Relaxed structures: CuZnO2

Films of CuZnO2 with (110) faces were cut to different thicknesses. Each has the bulk's composition, and bare surfaces. Indices refer to the conventional cell of the ordered crystal (Pmma). On the tetragonal axes of the simpler crystal in which Zn and Cu aren't told apart, (110) is of the type {110}. The in-plane lattice was held at the bulk's, and all atoms relaxed.

CuZnO2 (Pmma), relaxed in PBEsol:
{"group": "Pmma", "cell": {"a": 5.515, "b": 5.516, "c": 3.571}, "sites": [["Cu", "2f", 0.25, 0.5, 0.0032], ["O", "4g", 0, 0.2536, 0], ["Zn", "2e", 0.25, 0, 0.9937]]}

The (110) surface of CuZnO2 (Pmma), 6.0 Å film, relaxed in PBEsol:
12
Lattice="3.4366 0 0 0 7.7617 0 0 0 17.0021" pbc="T T F"
Cu 3.434 0.984 6.486
O 3.433 2.949 6.612
Zn 3.434 4.854 6.55
O 0 6.769 6.641
O 0.002 0.859 8.464
Zn 3.435 2.914 8.501
O 0.002 4.969 8.538
Cu 0.001 6.795 8.501
O 3.433 2.879 10.39
O 0 6.82 10.361
Zn 3.434 0.974 10.452
Cu 3.434 4.844 10.516

The (110) surface of CuZnO2 (Pmma), 7.9 Å film, relaxed in PBEsol:
16
Lattice="3.4366 0 0 0 7.7617 0 0 0 18.9892" pbc="T T F"
Cu 3.407 0.949 6.512
O 3.404 2.957 6.582
Zn 3.406 4.853 6.555
O 3.411 6.755 6.641
Zn 3.427 2.884 8.459
Cu 3.428 6.795 8.498
O 3.426 0.896 8.629
O 3.432 4.936 8.616
O 0.01 2.992 10.36
O 0.004 6.715 10.373
Zn 0.01 1.005 10.53
Cu 0.009 4.856 10.491
O 0.025 4.896 12.348
O 0.033 0.932 12.408
Zn 0.03 6.798 12.434
Cu 0.03 2.94 12.477
